Relaxed structures: Ga5AlP6

In Ga5AlP6, one P atom in 12 (site 1 of 4) was replaced by N, Si or Se. All runs used one cell of 24 atoms, in which the atoms and the lattice relaxed.

Ga5AlP6 (Pmm2), relaxed in WC (GPAW):
{"group": "Pmm2", "cell": {"a": 3.879, "b": 11.634, "c": 5.473}, "sites": [["Al", "1d", 0.5, 0.5, 0.4994], ["Ga", "1a", 0, 0, 0.9999], ["Ga", "2g", 0, 0.3334, 0.9999], ["Ga", "2h", 0.5, 0.1668, 0.5001], ["P", "1b", 0, 0.5, 0.2522], ["P", "1c", 0.5, 0, 0.7499], ["P", "2g", 0, 0.1667, 0.2501], ["P", "2h", 0.5, 0.334, 0.7492]]}

Ga5AlP6 (Pmm2), relaxed in SOGGA11 (VASP):
{"group": "Pmm2", "cell": {"a": 3.867, "b": 11.599, "c": 5.45}, "sites": [["Al", "1d", 0.5, 0.5, 0.5016], ["Ga", "1a", 0, 0, 0.999], ["Ga", "2g", 0, 0.3339, 0.9999], ["Ga", "2h", 0.5, 0.1663, 0.4989], ["P", "1b", 0, 0.5, 0.254], ["P", "1c", 0.5, 0, 0.7496], ["P", "2g", 0, 0.1667, 0.2495], ["P", "2h", 0.5, 0.3335, 0.7496]]}

Ga5AlP6 (Pmm2), relaxed in r2SCAN+D4 (our DFT code):
{"group": "Pmm2", "cell": {"a": 3.846, "b": 11.538, "c": 5.43}, "sites": [["Al", "1d", 0.5, 0.5, 0.4995], ["Ga", "1a", 0, 0, 0], ["Ga", "2g", 0, 0.3327, 0.9999], ["Ga", "2h", 0.5, 0.1663, 0.5001], ["P", "1b", 0, 0.5, 0.2494], ["P", "1c", 0.5, 0, 0.7503], ["P", "2g", 0, 0.1664, 0.2505], ["P", "2h", 0.5, 0.333, 0.7499]]}

Ga5AlP6 (Pmm2), relaxed in PBE0-1/3 (our DFT code):
{"group": "Pmm2", "cell": {"a": 3.853, "b": 11.57, "c": 5.45}, "sites": [["Al", "1d", 0.5, 0.5, 0.4998], ["Ga", "1a", 0, 0, 0.0001], ["Ga", "2g", 0, 0.333, 0.0002], ["Ga", "2h", 0.5, 0.1665, 0.5002], ["P", "1b", 0, 0.5, 0.2497], ["P", "1c", 0.5, 0, 0.7499], ["P", "2g", 0, 0.1665, 0.25], ["P", "2h", 0.5, 0.3332, 0.7498]]}

Ga5AlP6 (Pmm2), relaxed in HSE06 (our DFT code):
{"group": "Pmm2", "cell": {"a": 3.866, "b": 11.606, "c": 5.464}, "sites": [["Al", "1d", 0.5, 0.5, 0.4997], ["Ga", "1a", 0, 0, 0], ["Ga", "2g", 0, 0.333, 0.0002], ["Ga", "2h", 0.5, 0.1665, 0.5002], ["P", "1b", 0, 0.5, 0.2502], ["P", "1c", 0.5, 0, 0.7499], ["P", "2g", 0, 0.1665, 0.25], ["P", "2h", 0.5, 0.3333, 0.7497]]}

N substituting for P (site 1 of 4) in Ga5AlP6 (Pmm2), 1 in 12, relaxed in r2SCAN (our DFT code):
{"group": "Amm2", "cell": {"a": 11.416, "b": 7.597, "c": 10.688}, "sites": [["Al", "4e", 0.5, 0.2149, 0.7703], ["Ga", "2a", 0, 0, 0.4971], ["Ga", "2a", 0, 0, 0.9962], ["Ga", "4c", 0.3356, 0, 0.5004], ["Ga", "4c", 0.3567, 0, 0.9925], ["Ga", "8f", 0.1699, 0.2483, 0.2461], ["N", "2b", 0.5, 0, 0.8736], ["P", "2b", 0.5, 0, 0.3715], ["P", "4c", 0.1683, 0, 0.3741], ["P", "4c", 0.1764, 0, 0.8743], ["P", "4d", 0, 0.2498, 0.6236], ["P", "8f", 0.3425, 0.2492, 0.6267]]}

N substituting for P (site 1 of 4) in Ga5AlP6 (Pmm2), 1 in 12, relaxed in PBEsol (our DFT code):
{"group": "Amm2", "cell": {"a": 11.391, "b": 7.586, "c": 10.656}, "sites": [["Al", "4e", 0.5, 0.2143, 0.7708], ["Ga", "2a", 0, 0, 0.4969], ["Ga", "2a", 0, 0, 0.996], ["Ga", "4c", 0.3357, 0, 0.5001], ["Ga", "4c", 0.357, 0, 0.9928], ["Ga", "8f", 0.1701, 0.2484, 0.246], ["N", "2b", 0.5, 0, 0.8745], ["P", "2b", 0.5, 0, 0.3705], ["P", "4c", 0.1684, 0, 0.3739], ["P", "4c", 0.1768, 0, 0.8745], ["P", "4d", 0, 0.2497, 0.6236], ["P", "8f", 0.3427, 0.2492, 0.6266]]}

N substituting for P (site 1 of 4) in Ga5AlP6 (Pmm2), 1 in 12, relaxed in SOGGA11 (VASP):
{"group": "Amm2", "cell": {"a": 11.454, "b": 7.612, "c": 10.661}, "sites": [["Al", "4e", 0.5, 0.2133, 0.7725], ["Ga", "2a", 0, 0, 0.5], ["Ga", "2a", 0, 0, 0.9915], ["Ga", "4c", 0.3366, 0, 0.5016], ["Ga", "4c", 0.3595, 0, 0.9904], ["Ga", "8f", 0.1712, 0.2453, 0.2452], ["N", "2b", 0.5, 0, 0.8729], ["P", "2b", 0.5, 0, 0.3691], ["P", "4c", 0.1684, 0, 0.3767], ["P", "4c", 0.1788, 0, 0.8729], ["P", "4d", 0, 0.2473, 0.1241], ["P", "8f", 0.345, 0.2486, 0.1273]]}

N substituting for P (site 1 of 4) in Ga5AlP6 (Pmm2), 1 in 12, relaxed in r2SCAN+D4 (our DFT code):
{"group": "Amm2", "cell": {"a": 11.373, "b": 7.569, "c": 10.646}, "sites": [["Al", "4e", 0.5, 0.2149, 0.7705], ["Ga", "2a", 0, 0, 0.4971], ["Ga", "2a", 0, 0, 0.9961], ["Ga", "4c", 0.3356, 0, 0.5003], ["Ga", "4c", 0.3568, 0, 0.9926], ["Ga", "8f", 0.17, 0.2483, 0.2461], ["N", "2b", 0.5, 0, 0.8737], ["P", "2b", 0.5, 0, 0.3712], ["P", "4c", 0.1683, 0, 0.3741], ["P", "4c", 0.1765, 0, 0.8744], ["P", "4d", 0, 0.2498, 0.6236], ["P", "8f", 0.3425, 0.2493, 0.6267]]}

N substituting for P (site 1 of 4) in Ga5AlP6 (Pmm2), 1 in 12, relaxed in PBE0-1/3 (our DFT code):
{"group": "Amm2", "cell": {"a": 11.402, "b": 7.581, "c": 10.682}, "sites": [["Al", "4e", 0.5, 0.2145, 0.7704], ["Ga", "2a", 0, 0, 0.497], ["Ga", "2a", 0, 0, 0.9959], ["Ga", "4c", 0.3358, 0, 0.5004], ["Ga", "4c", 0.3574, 0, 0.992], ["Ga", "8f", 0.1702, 0.2483, 0.246], ["N", "2b", 0.5, 0, 0.8741], ["P", "2b", 0.5, 0, 0.3714], ["P", "4c", 0.1685, 0, 0.3743], ["P", "4c", 0.1767, 0, 0.8745], ["P", "4d", 0, 0.2498, 0.6237], ["P", "8f", 0.3429, 0.2495, 0.6267]]}

N substituting for P (site 1 of 4) in Ga5AlP6 (Pmm2), 1 in 12, relaxed in HSE06 (our DFT code):
{"group": "Amm2", "cell": {"a": 11.439, "b": 7.605, "c": 10.71}, "sites": [["Al", "4e", 0.5, 0.2145, 0.7703], ["Ga", "2a", 0, 0, 0.497], ["Ga", "2a", 0, 0, 0.9961], ["Ga", "4c", 0.3359, 0, 0.5003], ["Ga", "4c", 0.3573, 0, 0.9921], ["Ga", "8f", 0.1702, 0.2483, 0.246], ["N", "2b", 0.5, 0, 0.8737], ["P", "2b", 0.5, 0, 0.3711], ["P", "4c", 0.1685, 0, 0.3743], ["P", "4c", 0.1767, 0, 0.8745], ["P", "4d", 0, 0.2498, 0.6238], ["P", "8f", 0.343, 0.2493, 0.6268]]}

Si substituting for P (site 1 of 4) in Ga5AlP6 (Pmm2), 1 in 12, relaxed in r2SCAN (our DFT code):
{"group": "Amm2", "cell": {"a": 11.656, "b": 7.747, "c": 10.896}, "sites": [["Al", "4e", 0.5, 0.2449, 0.2465], ["Ga", "2a", 0, 0, 0.0009], ["Ga", "2a", 0, 0, 0.5005], ["Ga", "4c", 0.3313, 0, 0.9968], ["Ga", "4c", 0.3327, 0, 0.5009], ["Ga", "8f", 0.166, 0.2498, 0.7507], ["P", "2b", 0.5, 0, 0.3766], ["P", "4c", 0.164, 0, 0.8758], ["P", "4c", 0.1663, 0, 0.3755], ["P", "4d", 0, 0.25, 0.6256], ["P", "8f", 0.3311, 0.2488, 0.1251], ["Si", "2b", 0.5, 0, 0.8764]]}

Si substituting for P (site 1 of 4) in Ga5AlP6 (Pmm2), 1 in 12, relaxed in PBEsol (our DFT code):
{"group": "Amm2", "cell": {"a": 11.635, "b": 7.714, "c": 10.879}, "sites": [["Al", "4e", 0.5, 0.2454, 0.2459], ["Ga", "2a", 0, 0, 0.0009], ["Ga", "2a", 0, 0, 0.5003], ["Ga", "4c", 0.3312, 0, 0.9969], ["Ga", "4c", 0.3326, 0, 0.5008], ["Ga", "8f", 0.166, 0.2496, 0.7507], ["P", "2b", 0.5, 0, 0.3769], ["P", "4c", 0.1639, 0, 0.8761], ["P", "4c", 0.1663, 0, 0.3755], ["P", "4d", 0, 0.2499, 0.6259], ["P", "8f", 0.3307, 0.2486, 0.125], ["Si", "2b", 0.5, 0, 0.8769]]}

Si substituting for P (site 1 of 4) in Ga5AlP6 (Pmm2), 1 in 12, relaxed in SOGGA11 (VASP):
{"group": "Amm2", "cell": {"a": 11.686, "b": 7.768, "c": 10.87}, "sites": [["Al", "4e", 0.5, 0.2428, 0.2457], ["Ga", "2a", 0, 0, 0.0022], ["Ga", "2a", 0, 0, 0.5015], ["Ga", "4c", 0.3315, 0, 0.9946], ["Ga", "4c", 0.3337, 0, 0.502], ["Ga", "8f", 0.1664, 0.2497, 0.2514], ["P", "2b", 0.5, 0, 0.376], ["P", "4c", 0.1633, 0, 0.8757], ["P", "4c", 0.1668, 0, 0.3768], ["P", "4d", 0, 0.2499, 0.1265], ["P", "8f", 0.3318, 0.2473, 0.125], ["Si", "2b", 0.5, 0, 0.8723]]}

Si substituting for P (site 1 of 4) in Ga5AlP6 (Pmm2), 1 in 12, relaxed in r2SCAN+D4 (our DFT code):
{"group": "Amm2", "cell": {"a": 11.613, "b": 7.719, "c": 10.85}, "sites": [["Al", "4e", 0.5, 0.2448, 0.2466], ["Ga", "2a", 0, 0, 0.001], ["Ga", "2a", 0, 0, 0.5005], ["Ga", "4c", 0.3312, 0, 0.9967], ["Ga", "4c", 0.3327, 0, 0.5009], ["Ga", "8f", 0.166, 0.2498, 0.7507], ["P", "2b", 0.5, 0, 0.3767], ["P", "4c", 0.164, 0, 0.8758], ["P", "4c", 0.1663, 0, 0.3755], ["P", "4d", 0, 0.25, 0.6256], ["P", "8f", 0.3311, 0.2487, 0.1251], ["Si", "2b", 0.5, 0, 0.8762]]}

Si substituting for P (site 1 of 4) in Ga5AlP6 (Pmm2), 1 in 12, relaxed in HSE06 (our DFT code):
{"group": "Amm2", "cell": {"a": 11.649, "b": 7.727, "c": 11.0}, "sites": [["Al", "4e", 0.5, 0.2463, 0.2448], ["Ga", "2a", 0, 0, 0.0014], ["Ga", "2a", 0, 0, 0.5005], ["Ga", "4c", 0.3312, 0, 0.9983], ["Ga", "4c", 0.3326, 0, 0.5002], ["Ga", "8f", 0.1659, 0.2492, 0.7511], ["P", "2b", 0.5, 0, 0.3759], ["P", "4c", 0.1641, 0, 0.8759], ["P", "4c", 0.1662, 0, 0.3753], ["P", "4d", 0, 0.2498, 0.6258], ["P", "8f", 0.3308, 0.2491, 0.125], ["Si", "2b", 0.5, 0, 0.877]]}

Se substituting for P (site 1 of 4) in Ga5AlP6 (Pmm2), 1 in 12, relaxed in r2SCAN (our DFT code):
{"group": "Amm2", "cell": {"a": 11.823, "b": 7.743, "c": 10.785}, "sites": [["Al", "4e", 0.5, 0.2377, 0.2433], ["Ga", "2a", 0, 0, 0.5003], ["Ga", "2a", 0, 0, 0.9993], ["Ga", "4c", 0.3179, 0, 0.0045], ["Ga", "4c", 0.3312, 0, 0.4988], ["Ga", "8f", 0.1649, 0.2488, 0.2495], ["P", "2b", 0.5, 0, 0.3784], ["P", "4c", 0.1622, 0, 0.8734], ["P", "4c", 0.1657, 0, 0.3759], ["P", "4d", 0, 0.2494, 0.1253], ["P", "8f", 0.332, 0.2489, 0.6264], ["Se", "2b", 0.5, 0, 0.876]]}

Se substituting for P (site 1 of 4) in Ga5AlP6 (Pmm2), 1 in 12, relaxed in PBEsol (our DFT code):
{"group": "Amm2", "cell": {"a": 11.794, "b": 7.721, "c": 10.786}, "sites": [["Al", "4e", 0.5, 0.237, 0.2431], ["Ga", "2a", 0, 0, 0.5005], ["Ga", "2a", 0, 0, 0.9993], ["Ga", "4c", 0.3182, 0, 0.004], ["Ga", "4c", 0.3311, 0, 0.4991], ["Ga", "8f", 0.1648, 0.2487, 0.2495], ["P", "2b", 0.5, 0, 0.3793], ["P", "4c", 0.1619, 0, 0.8731], ["P", "4c", 0.1657, 0, 0.376], ["P", "4d", 0, 0.2493, 0.1253], ["P", "8f", 0.3316, 0.249, 0.6263], ["Se", "2b", 0.5, 0, 0.8763]]}

Se substituting for P (site 1 of 4) in Ga5AlP6 (Pmm2), 1 in 12, relaxed in WC (GPAW):
{"group": "Amm2", "cell": {"a": 11.847, "b": 7.768, "c": 10.923}, "sites": [["Al", "4e", 0.5, 0.237, 0.243], ["Ga", "2a", 0, 0, 0.5005], ["Ga", "2a", 0, 0, 0.9995], ["Ga", "4c", 0.3198, 0, 0.0043], ["Ga", "4c", 0.3318, 0, 0.499], ["Ga", "8f", 0.1653, 0.2488, 0.2497], ["P", "2b", 0.5, 0, 0.3771], ["P", "4c", 0.1626, 0, 0.8735], ["P", "4c", 0.166, 0, 0.3762], ["P", "4d", 0, 0.2494, 0.1255], ["P", "8f", 0.3328, 0.2489, 0.6267], ["Se", "2b", 0.5, 0, 0.8747]]}

Se substituting for P (site 1 of 4) in Ga5AlP6 (Pmm2), 1 in 12, relaxed in SOGGA11 (VASP):
{"group": "Amm2", "cell": {"a": 11.897, "b": 7.758, "c": 10.689}, "sites": [["Al", "4e", 0.5, 0.2362, 0.2436], ["Ga", "2a", 0, 0, 0.5009], ["Ga", "2a", 0, 0, 0.9993], ["Ga", "4c", 0.3193, 0, 0.0023], ["Ga", "4c", 0.3318, 0, 0.4996], ["Ga", "8f", 0.1659, 0.247, 0.2489], ["P", "2b", 0.5, 0, 0.3796], ["P", "4c", 0.1624, 0, 0.8718], ["P", "4c", 0.1661, 0, 0.3779], ["P", "4d", 0, 0.2489, 0.1263], ["P", "8f", 0.3333, 0.2499, 0.6267], ["Se", "2b", 0.5, 0, 0.8746]]}

Se substituting for P (site 1 of 4) in Ga5AlP6 (Pmm2), 1 in 12, relaxed in r2SCAN+D4 (our DFT code):
{"group": "Amm2", "cell": {"a": 11.786, "b": 7.712, "c": 10.727}, "sites": [["Al", "4e", 0.5, 0.2378, 0.2434], ["Ga", "2a", 0, 0, 0.5001], ["Ga", "2a", 0, 0, 0.9992], ["Ga", "4c", 0.318, 0, 0.0046], ["Ga", "4c", 0.3311, 0, 0.4986], ["Ga", "8f", 0.1648, 0.2488, 0.2494], ["P", "2b", 0.5, 0, 0.3787], ["P", "4c", 0.1622, 0, 0.8733], ["P", "4c", 0.1657, 0, 0.3759], ["P", "4d", 0, 0.2494, 0.1253], ["P", "8f", 0.332, 0.2487, 0.6265], ["Se", "2b", 0.5, 0, 0.8764]]}

Se substituting for P (site 1 of 4) in Ga5AlP6 (Pmm2), 1 in 12, relaxed in HSE06 (our DFT code):
{"group": "Amm2", "cell": {"a": 11.707, "b": 7.761, "c": 10.935}, "sites": [["Al", "4e", 0.5, 0.2377, 0.2433], ["Ga", "2a", 0, 0, 0.0002], ["Ga", "2a", 0, 0, 0.5006], ["Ga", "4c", 0.3189, 0, 0.007], ["Ga", "4c", 0.3316, 0, 0.4991], ["Ga", "8f", 0.165, 0.2492, 0.25], ["P", "2b", 0.5, 0, 0.3765], ["P", "4c", 0.1633, 0, 0.8732], ["P", "4c", 0.1659, 0, 0.3749], ["P", "4d", 0, 0.2496, 0.1247], ["P", "8f", 0.3321, 0.2481, 0.6259], ["Se", "2b", 0.5, 0, 0.8747]]}
